Crystal record: RbMgCrF7 (Cmcm)

The starting structure is that of RbCdZrF7 (Cmcm), with Zr replaced by Cr, and Cd replaced by Mg.

Method
VASP relaxed the atoms and the lattice in PBE+U, with PBE PAW potentials (F, Mg, Cr_pv, Rb_sv), a 520 eV cutoff, Gaussian smearing of 0.05 eV, U = 3.7 eV on Cr d and 4×4×3 k-points along the computed cell's own vectors. r2SCAN was run once at that geometry, with no U, from the same starting spins. Its potential for Cr has the 3p shell in the core. The spins are collinear and spin–orbit coupling is left out, so no moment has an orbital part. An atom's moment is the part within a sphere round it, so the atoms' moments needn't add up to the cell's. In a test, such moments on V to Ni lay typically 0.2 to 0.4 μB from measured ordered moments. In a test, a search of spin orders like the one below ended with antiparallel spins for three in four known antiferromagnets, and with parallel ones for seven in eight ferromagnets.

Computing times, on virtual CPUs of a shared Intel Xeon server
Method | k-points | Work | Runs | Total CPU time
PBE+U (VASP) | 4×4×3 | 1 cell of 20 atoms, relaxed | 3 | 49 min
r2SCAN (VASP) | 4×4×3 | 1 cell of 20 atoms, fixed geometry | 1 | 45 min
A total includes any relaxation, mostly from another method's geometry, and further runs for band edges, spin states, other properties or references, whose cells and meshes can differ.

The PBE+U formation energy is against the pure elements, each relaxed by the same method but with no U on Cr. It includes the fitted corrections of Wang et al. (2021) that the Materials Project uses: −0.462 eV for each F and −1.999 eV for each Cr. In a test on known compounds, such values lay typically 0.05 eV per atom from measured enthalpies, and over 0.18 in one case of ten. It doesn't show whether the crystal is stable against other compounds.

Results
Net spin moment of the 20-atom cell: PBE+U gives 4.00 μB, r2SCAN gives 3.99 μB
Formation energy: PBE+U gives −3.087 eV/atom
Volume: PBE+U gives 13.37 Å³ per atom

In PBE+U the state given has parallel spins, and a gap at the computed k-points. Its spins started with sizes of 4 μB on Cr. The crystal was first relaxed from a start with parallel spins, and one other pattern of signs was then tried at that geometry. The first state is the one given. The other had antiparallel spins that cancel, and lay within 1 meV per atom of Cr of it, above or below. So small a difference leaves the true order open. The relaxation kept the symmetry of the atoms and their starting spins. Any distortions of under 0.02 Å were then averaged out.

Structure
The crystal is orthorhombic, Cmcm (No. 63), with a = 6.300 Å, b = 10.783 Å, c = 7.874 Å. These and the sites are of the conventional cell, and the computed one has 20 atoms.

Element | Site | Position | Spin moment in PBE+U (μB) | Spin moment in r2SCAN (μB)
F | 8f | 0, 0.1938, 0.0071 | 0.02 | 0.03
F | 8g | 0.2970, 0.1442, 1/4 | −0.04 | −0.03
F | 8g | 0.1815, 0.3419, 1/4 | −0.04 | −0.04
F | 4c | 0, 0.0128, 1/4 | −0.03 | −0.03
Mg | 4c | 0, 0.1902, 3/4 | 0.00 | 0.00
Cr | 4c | 0, 0.1911, 1/4 | 2.12 | 2.07
Rb | 4b | 0, 1/2, 0 | 0.00 | 0.00